Crystal record: SnPb4S2Te3 (I4mm)

SnPb4S2Te3 was modelled from SnGe4S2Te3 (I4mm; itself made from GeTe by substitution) by replacing Ge by Pb.

Method
VASP relaxed the cell in r2SCAN, with PBE PAW potentials (S, Sn_d, Te, Pb_d), a 500 eV cutoff, Gaussian smearing of 0.1 eV. That geometry also served for the hybrid HSE06 (VASP).

Computing times, on virtual CPUs of a shared AMD EPYC server
Method | k-points | One run
r2SCAN (VASP) | 8×8×8 | 3.9 min on 8 CPUs
SCAN (VASP) | 8×8×8 | 7.9 min on 2 CPUs
HLE17 (VASP) | 8×8×8 | 5.6 min on 8 CPUs
HSE06 (VASP) | 4×4×4 | 25 min on 16 CPUs
One run is the wall time to compute the 10-atom cell from scratch, at fixed geometry with those k-points, plus any analysis of its bands, orbitals and charges, which differs between methods. Semilocal runs correct the energies, forces and stresses of HSE06 (VASP) for a coarse k-mesh, and a single run's time leaves them out.

A machine-learned potential finds that this structure, once disturbed, distorts and gains at least 11 meV per atom. Spin-orbit coupling is left out of the properties listed below, though the crystal holds Pb and Te. The formation energy's elemental references include the S8 molecule. The HSE06 k-mesh is coarse, which can put its gap about 0.1 eV off.

Structure
The crystal is tetragonal (I4mm). Its primitive cell in JSON:
{"lattice_angstrom": [[0.0, -4.4696, 0.0], [-4.4696, 0.0, 0.0], [2.2348, -2.2348, -15.8236]], "species": ["S", "S", "Pb", "Pb", "Pb", "Pb", "Sn", "Te", "Te", "Te"], "fractional": [[0.303, 0.697, 0.3941], [0.7056, 0.2944, 0.5889], [0.9968, 0.0032, 0.0065], [0.7939, 0.2061, 0.4122], [0.2039, 0.7961, 0.5923], [0.6017, 0.3983, 0.7965], [0.388, 0.612, 0.224], [0.8979, 0.1021, 0.2043], [0.1064, 0.8936, 0.7872], [0.503, 0.497, 0.9941]]}

Stability
At 0 K, the machine-learned potential PET-OMAD-S finds it unstable, with imaginary vibration at the zone centre (down to 67i cm⁻¹).

Properties
Band gap (eV): r2SCAN gives 0.26, HSE06 gives 0.43
Formation energy (eV/atom): r2SCAN gives −0.479
Volume per atom (Å³): r2SCAN gives 31.61

The r2SCAN gap is so narrow that the bands may be crossed or inverted. HLE17 in the program VASP disagrees on the band gap, giving 0.70 eV.